Relaxed structures: VGa2O4

In VGa2O4, one V atom in 4 was replaced by Nb, Mo or Hf. All runs used one cell of 28 atoms, in which the atoms and the lattice relaxed.

VGa2O4 (Imma), spin-polarized, relaxed in r2SCAN:
{"group": "Imma", "cell": {"a": 5.734, "b": 6.031, "c": 8.429}, "sites": [["Ga", "4a", 0, 0, 0], ["Ga", "4e", 0, 0.25, 0.6346], ["O", "8h", 0, 0.0014, 0.7661], ["O", "8i", 0.2358, 0.25, 0.0007], ["V", "4c", 0.25, 0.25, 0.25]]}

VGa2O4 (Imma), spin-polarized, relaxed in PBEsol:
{"group": "Imma", "cell": {"a": 5.662, "b": 6.052, "c": 8.477}, "sites": [["Ga", "4a", 0, 0, 0], ["Ga", "4e", 0, 0.25, 0.6337], ["O", "8h", 0, 0.0016, 0.2352], ["O", "8i", 0.2362, 0.25, 0.0054], ["V", "4c", 0.25, 0.25, 0.25]]}

VGa2O4 (Imma), spin-polarized, relaxed in HSE06:
{"group": "Imma", "cell": {"a": 5.745, "b": 6.031, "c": 8.397}, "sites": [["Ga", "4a", 0, 0, 0], ["Ga", "4e", 0, 0.25, 0.6356], ["O", "8h", 0, 0.002, 0.7666], ["O", "8i", 0.2359, 0.25, 0.9993], ["V", "4c", 0.25, 0.25, 0.25]]}

Nb substituting for V in VGa2O4 (Imma), 1 in 4, spin-polarized, relaxed in r2SCAN:
{"group": "P2/m", "cell": {"a": 5.718, "b": 6.1, "c": 8.521, "beta": 90.33}, "sites": [["Ga", "2m", 0.2484, 0, 0.6126], ["Ga", "2n", 0.2506, 0.5, 0.8827], ["Ga", "4o", 0.2448, 0.252, 0.2538], ["Nb", "1d", 0.5, 0, 0], ["O", "2m", 0.0124, 0, 0.2485], ["O", "2m", 0.4821, 0, 0.2549], ["O", "2n", 0.0116, 0.5, 0.2538], ["O", "2n", 0.4847, 0.5, 0.2519], ["O", "4o", 0.2442, 0.2599, 0.0193], ["O", "4o", 0.2486, 0.2484, 0.4843], ["V", "1a", 0, 0, 0], ["V", "1f", 0, 0.5, 0.5], ["V", "1h", 0.5, 0.5, 0.5]]}

Nb substituting for V in VGa2O4 (Imma), 1 in 4, spin-polarized, relaxed in PBEsol:
{"group": "P2/m", "cell": {"a": 5.637, "b": 6.129, "c": 8.58, "beta": 90.31}, "sites": [["Ga", "2m", 0.2469, 0, 0.6131], ["Ga", "2n", 0.2526, 0.5, 0.881], ["Ga", "4o", 0.2439, 0.2522, 0.2538], ["Nb", "1d", 0.5, 0, 0], ["O", "2m", 0.0134, 0, 0.2433], ["O", "2m", 0.4855, 0, 0.2479], ["O", "2n", 0.0099, 0.5, 0.2585], ["O", "2n", 0.483, 0.5, 0.2572], ["O", "4o", 0.246, 0.2569, 0.0173], ["O", "4o", 0.2488, 0.2517, 0.485], ["V", "1a", 0, 0, 0], ["V", "1f", 0, 0.5, 0.5], ["V", "1h", 0.5, 0.5, 0.5]]}

Nb substituting for V in VGa2O4 (Imma), 1 in 4, spin-polarized, relaxed in HSE06:
{"group": "P2/m", "cell": {"a": 5.745, "b": 6.079, "c": 8.495, "beta": 90.37}, "sites": [["Ga", "2m", 0.2493, 0, 0.6127], ["Ga", "2n", 0.2498, 0.5, 0.8831], ["Ga", "4o", 0.2458, 0.2514, 0.2537], ["Nb", "1d", 0.5, 0, 0], ["O", "2m", 0.0116, 0, 0.2498], ["O", "2m", 0.4802, 0, 0.2579], ["O", "2n", 0.0128, 0.5, 0.2525], ["O", "2n", 0.4853, 0.5, 0.2506], ["O", "4o", 0.2443, 0.2591, 0.0196], ["O", "4o", 0.2485, 0.2485, 0.4845], ["V", "1a", 0, 0, 0], ["V", "1f", 0, 0.5, 0.5], ["V", "1h", 0.5, 0.5, 0.5]]}

Mo substituting for V in VGa2O4 (Imma), 1 in 4, spin-polarized, relaxed in r2SCAN:
{"group": "P2/m", "cell": {"a": 5.761, "b": 6.07, "c": 8.52, "beta": 90.25}, "sites": [["Ga", "2m", 0.2482, 0, 0.6155], ["Ga", "2n", 0.2534, 0.5, 0.88], ["Ga", "4o", 0.2447, 0.2519, 0.2543], ["Mo", "1d", 0.5, 0, 0], ["O", "2m", 0.0141, 0, 0.2468], ["O", "2m", 0.4835, 0, 0.2486], ["O", "2n", 0.013, 0.5, 0.2519], ["O", "2n", 0.4807, 0.5, 0.2519], ["O", "4o", 0.248, 0.254, 0.0163], ["O", "4o", 0.2496, 0.2475, 0.4849], ["V", "1a", 0, 0, 0], ["V", "1f", 0, 0.5, 0.5], ["V", "1h", 0.5, 0.5, 0.5]]}

Mo substituting for V in VGa2O4 (Imma), 1 in 4, spin-polarized, relaxed in PBEsol:
{"group": "P2/m", "cell": {"a": 5.64, "b": 6.102, "c": 8.57, "beta": 90.33}, "sites": [["Ga", "2m", 0.2484, 0, 0.6148], ["Ga", "2n", 0.2539, 0.5, 0.881], ["Ga", "4o", 0.2448, 0.2518, 0.2538], ["Mo", "1d", 0.5, 0, 0], ["O", "2m", 0.0119, 0, 0.2424], ["O", "2m", 0.4835, 0, 0.2462], ["O", "2n", 0.0104, 0.5, 0.2572], ["O", "2n", 0.4826, 0.5, 0.2572], ["O", "4o", 0.2463, 0.2539, 0.017], ["O", "4o", 0.2493, 0.2507, 0.4853], ["V", "1a", 0, 0, 0], ["V", "1f", 0, 0.5, 0.5], ["V", "1h", 0.5, 0.5, 0.5]]}

Mo substituting for V in VGa2O4 (Imma), 1 in 4, spin-polarized, relaxed in HSE06:
{"group": "P2/m", "cell": {"a": 5.814, "b": 6.049, "c": 8.494, "beta": 90.22}, "sites": [["Ga", "2m", 0.248, 0, 0.6165], ["Ga", "2n", 0.2539, 0.5, 0.879], ["Ga", "4o", 0.2446, 0.2519, 0.2545], ["Mo", "1d", 0.5, 0, 0], ["O", "2m", 0.0156, 0, 0.2481], ["O", "2m", 0.4836, 0, 0.248], ["O", "2n", 0.014, 0.5, 0.25], ["O", "2n", 0.4796, 0.5, 0.2505], ["O", "4o", 0.2498, 0.2477, 0.4854], ["O", "4o", 0.2504, 0.2521, 0.0151], ["V", "1a", 0, 0, 0], ["V", "1f", 0, 0.5, 0.5], ["V", "1h", 0.5, 0.5, 0.5]]}

Hf substituting for V in VGa2O4 (Imma), 1 in 4, spin-polarized, relaxed in r2SCAN:
28
Lattice="-5.9098 0 -0.0327 0 -6.0908 0 0.0437 0 8.6117" pbc="T T T"
O -4.492 -1.524 0.024
O -1.356 -1.524 0.026
Ga -3.033 -4.569 1.049
O -5.857 -6.078 2.035
O -5.857 -3.06 2.035
Hf -4.416 -1.524 2.134
V -1.396 -1.524 2.214
O -2.905 -2.872 2.451
O -2.905 -0.176 2.451
Ga -5.847 -4.569 3.176
O -4.267 -4.569 4.276
O -1.516 -4.569 4.298
O -4.409 -1.524 4.284
O -1.53 -1.524 4.34
Ga -2.878 -6.085 4.366
Ga -2.878 -3.054 4.366
Ga -0.003 -1.524 5.46
O -2.943 -3.037 6.315
O -2.943 -0.01 6.315
V -4.454 -4.569 6.381
V -1.449 -4.569 6.417
O 0.001 -3.029 6.533
O 0.001 -0.019 6.533
Ga -2.896 -1.524 7.451
O -4.692 -4.569 8.387
Ga -0.043 -6.046 8.507
O -1.333 -4.569 8.49
Ga -0.043 -3.093 8.507

Hf substituting for V in VGa2O4 (Imma), 1 in 4, spin-polarized, relaxed in PBEsol:
28
Lattice="-5.8147 0 -0.0933 0 -6.1298 0 0.131 0 8.6598" pbc="T T T"
O -4.433 -1.534 -0.025
O -1.359 -1.534 0.072
Ga -3.07 -4.598 1.078
O -5.737 -6.121 1.982
O -5.737 -3.076 1.982
Hf -4.289 -1.534 2.07
V -1.306 -1.534 2.234
O -2.761 -2.872 2.446
O -2.761 -0.196 2.446
Ga -5.684 -4.598 3.115
O -4.157 -4.598 4.293
O -4.256 -1.534 4.258
O -1.435 -1.534 4.332
Ga -2.779 -6.122 4.364
O -1.42 -4.598 4.355
Ga -2.779 -3.075 4.364
Ga 0.059 -1.534 5.484
O -2.842 -6.07 6.32
O -2.842 -3.127 6.32
V -4.403 -4.598 6.352
V -1.312 -4.598 6.436
O 0.047 -3.054 6.562
O 0.047 -0.013 6.562
Ga -2.771 -1.534 7.435
O -4.548 -4.598 8.278
O -1.29 -4.598 8.476
Ga 0.014 -6.09 8.582
Ga 0.014 -3.107 8.582

Hf substituting for V in VGa2O4 (Imma), 1 in 4, spin-polarized, relaxed in HSE06:
28
Lattice="-5.944 0 -0.0134 0 -6.0749 0 0.0157 0 8.6334" pbc="T T T"
O -4.496 -1.52 0.04
O -1.349 -1.52 0.013
Ga -3.037 -4.557 1.025
O -5.898 -6.071 2.068
O -5.898 -3.044 2.068
Hf -4.441 -1.52 2.161
V -1.429 -1.52 2.237
O -2.954 -2.847 2.518
O -2.954 -0.193 2.518
Ga -5.899 -4.557 3.198
O -4.318 -4.557 4.3
O -1.537 -4.557 4.303
O -4.473 -1.52 4.318
Ga -2.914 -6.072 4.398
Ga -2.914 -3.042 4.398
O -1.559 -1.52 4.375
Ga -0.023 -1.52 5.47
O -2.976 -3.021 6.339
O -2.976 -0.019 6.339
V -4.498 -4.557 6.408
V -1.468 -4.557 6.421
O -0.014 -3.016 6.544
O -0.014 -0.024 6.544
Ga -2.932 -1.52 7.48
O -4.762 -4.557 8.425
Ga -0.069 -6.021 8.509
O -1.334 -4.557 8.473
Ga -0.069 -3.093 8.509
